Relaxed structures: Au4Sn3

In Au4Sn3, one Sn atom in 12 was replaced by Sb or Bi. All runs used one cell of 28 atoms, in which the atoms and the lattice relaxed.

Au4Sn3 (I-43d), relaxed in r2SCAN:
{"group": "I-43d", "cell": {"a": 8.435}, "sites": [["Au", "16c", 0.0846, 0.0846, 0.0846], ["Sn", "12a", 0, 0.25, 0.375]]}

Au4Sn3 (I-43d), relaxed in PBEsol:
{"group": "I-43d", "cell": {"a": 8.362}, "sites": [["Au", "16c", 0.0853, 0.0853, 0.0853], ["Sn", "12a", 0, 0.25, 0.375]]}

Au4Sn3 (I-43d), relaxed in r2SCAN+SOC:
{"group": "I-43d", "cell": {"a": 8.408}, "sites": [["Au", "16c", 0.0856, 0.0856, 0.0856], ["Sn", "12a", 0, 0.25, 0.375]]}

Au4Sn3 (I-43d), relaxed in HSE06:
{"group": "I-43d", "cell": {"a": 8.44}, "sites": [["Au", "16c", 0.0874, 0.0874, 0.0874], ["Sn", "12a", 0, 0.25, 0.375]]}

Au4Sn3 (I-43d), relaxed in HSE12:
{"group": "I-43d", "cell": {"a": 8.429}, "sites": [["Au", "16c", 0.0885, 0.0885, 0.0885], ["Sn", "12a", 0, 0.25, 0.375]]}

Sb substituting for Sn in Au4Sn3 (I-43d), 1 in 12, relaxed in r2SCAN:
{"group": "P-4", "cell": {"a": 8.382, "c": 8.57}, "sites": [["Au", "4h", 0.0814, 0.1654, 0.2031], ["Au", "4h", 0.0862, 0.34, 0.5386], ["Au", "4h", 0.1664, 0.5892, 0.9599], ["Au", "4h", 0.3367, 0.5845, 0.2931], ["Sb", "1b", 0, 0, 0.5], ["Sn", "1c", 0.5, 0.5, 0], ["Sn", "2g", 0, 0.5, 0.2462], ["Sn", "4h", 0.126, 0.2549, 0.8708], ["Sn", "4h", 0.2492, 0.6297, 0.6281]]}

Sb substituting for Sn in Au4Sn3 (I-43d), 1 in 12, relaxed in PBEsol:
{"group": "P-4", "cell": {"a": 8.321, "c": 8.462}, "sites": [["Au", "4h", 0.0802, 0.1643, 0.2018], ["Au", "4h", 0.0882, 0.3402, 0.5352], ["Au", "4h", 0.1659, 0.5917, 0.9632], ["Au", "4h", 0.3378, 0.5831, 0.2945], ["Sb", "1b", 0, 0, 0.5], ["Sn", "1c", 0.5, 0.5, 0], ["Sn", "2g", 0, 0.5, 0.2464], ["Sn", "4h", 0.1258, 0.2575, 0.8675], ["Sn", "4h", 0.2464, 0.6298, 0.6304]]}

Sb substituting for Sn in Au4Sn3 (I-43d), 1 in 12, relaxed in HSE06:
{"group": "P-4", "cell": {"a": 8.316, "c": 8.707}, "sites": [["Au", "4h", 0.0758, 0.1596, 0.194], ["Au", "4h", 0.0981, 0.3446, 0.5291], ["Au", "4h", 0.1575, 0.5986, 0.9707], ["Au", "4h", 0.3409, 0.5766, 0.3057], ["Sb", "1b", 0, 0, 0.5], ["Sn", "1c", 0.5, 0.5, 0], ["Sn", "2g", 0, 0.5, 0.2487], ["Sn", "4h", 0.1339, 0.2652, 0.8564], ["Sn", "4h", 0.2366, 0.6339, 0.6453]]}

Sb substituting for Sn in Au4Sn3 (I-43d), 1 in 12, relaxed in HSE12:
{"group": "P-4", "cell": {"a": 8.303, "c": 8.703}, "sites": [["Au", "4h", 0.0739, 0.1593, 0.1908], ["Au", "4h", 0.0999, 0.3464, 0.5268], ["Au", "4h", 0.1555, 0.6008, 0.9728], ["Au", "4h", 0.3411, 0.5748, 0.309], ["Sb", "1b", 0, 0, 0.5], ["Sn", "1c", 0.5, 0.5, 0], ["Sn", "2g", 0, 0.5, 0.2485], ["Sn", "4h", 0.1351, 0.2675, 0.8522], ["Sn", "4h", 0.2346, 0.6349, 0.6493]]}

Bi substituting for Sn in Au4Sn3 (I-43d), 1 in 12, relaxed in r2SCAN:
{"group": "P-4", "cell": {"a": 8.33, "c": 8.737}, "sites": [["Au", "4h", 0.076, 0.1619, 0.1851], ["Au", "4h", 0.0972, 0.3523, 0.5407], ["Au", "4h", 0.1604, 0.5938, 0.9652], ["Au", "4h", 0.3413, 0.5773, 0.3021], ["Bi", "1b", 0, 0, 0.5], ["Sn", "1c", 0.5, 0.5, 0], ["Sn", "2g", 0, 0.5, 0.2503], ["Sn", "4h", 0.1358, 0.2632, 0.8602], ["Sn", "4h", 0.2417, 0.6444, 0.6408]]}

Bi substituting for Sn in Au4Sn3 (I-43d), 1 in 12, relaxed in PBEsol:
{"group": "P-4", "cell": {"a": 8.283, "c": 8.589}, "sites": [["Au", "4h", 0.0724, 0.1614, 0.1804], ["Au", "4h", 0.0985, 0.3524, 0.5347], ["Au", "4h", 0.161, 0.5973, 0.9712], ["Au", "4h", 0.3415, 0.5756, 0.306], ["Bi", "1b", 0, 0, 0.5], ["Sn", "1c", 0.5, 0.5, 0], ["Sn", "2g", 0, 0.5, 0.2499], ["Sn", "4h", 0.1334, 0.2687, 0.8552], ["Sn", "4h", 0.238, 0.6434, 0.645]]}

Bi substituting for Sn in Au4Sn3 (I-43d), 1 in 12, relaxed in r2SCAN+SOC:
{"group": "P-4", "cell": {"a": 8.172, "c": 9.067}, "sites": [["Au", "4h", 0.0744, 0.1583, 0.1722], ["Au", "4h", 0.1055, 0.36, 0.5438], ["Au", "4h", 0.1512, 0.5978, 0.9652], ["Au", "4h", 0.3436, 0.5741, 0.3146], ["Bi", "1b", 0, 0, 0.5], ["Sn", "1c", 0.5, 0.5, 0], ["Sn", "2g", 0, 0.5, 0.2531], ["Sn", "4h", 0.1483, 0.2678, 0.8533], ["Sn", "4h", 0.2355, 0.657, 0.6493]]}

Bi substituting for Sn in Au4Sn3 (I-43d), 1 in 12, relaxed in HSE06:
{"group": "P-4", "cell": {"a": 8.305, "c": 8.771}, "sites": [["Au", "4h", 0.0692, 0.1593, 0.175], ["Au", "4h", 0.1047, 0.3559, 0.5301], ["Au", "4h", 0.1551, 0.6016, 0.9754], ["Au", "4h", 0.3427, 0.5715, 0.3121], ["Bi", "1b", 0, 0, 0.5], ["Sn", "1c", 0.5, 0.5, 0], ["Sn", "2g", 0, 0.5, 0.2508], ["Sn", "4h", 0.1378, 0.273, 0.8473], ["Sn", "4h", 0.2322, 0.6461, 0.6545]]}

Bi substituting for Sn in Au4Sn3 (I-43d), 1 in 12, relaxed in HSE12:
{"group": "P-4", "cell": {"a": 8.285, "c": 8.777}, "sites": [["Au", "4h", 0.0685, 0.1591, 0.1727], ["Au", "4h", 0.1061, 0.3571, 0.5283], ["Au", "4h", 0.1532, 0.6027, 0.9771], ["Au", "4h", 0.3425, 0.5707, 0.3146], ["Bi", "1b", 0, 0, 0.5], ["Sn", "1c", 0.5, 0.5, 0], ["Sn", "2g", 0, 0.5, 0.2511], ["Sn", "4h", 0.139, 0.274, 0.8445], ["Sn", "4h", 0.2306, 0.6466, 0.6576]]}
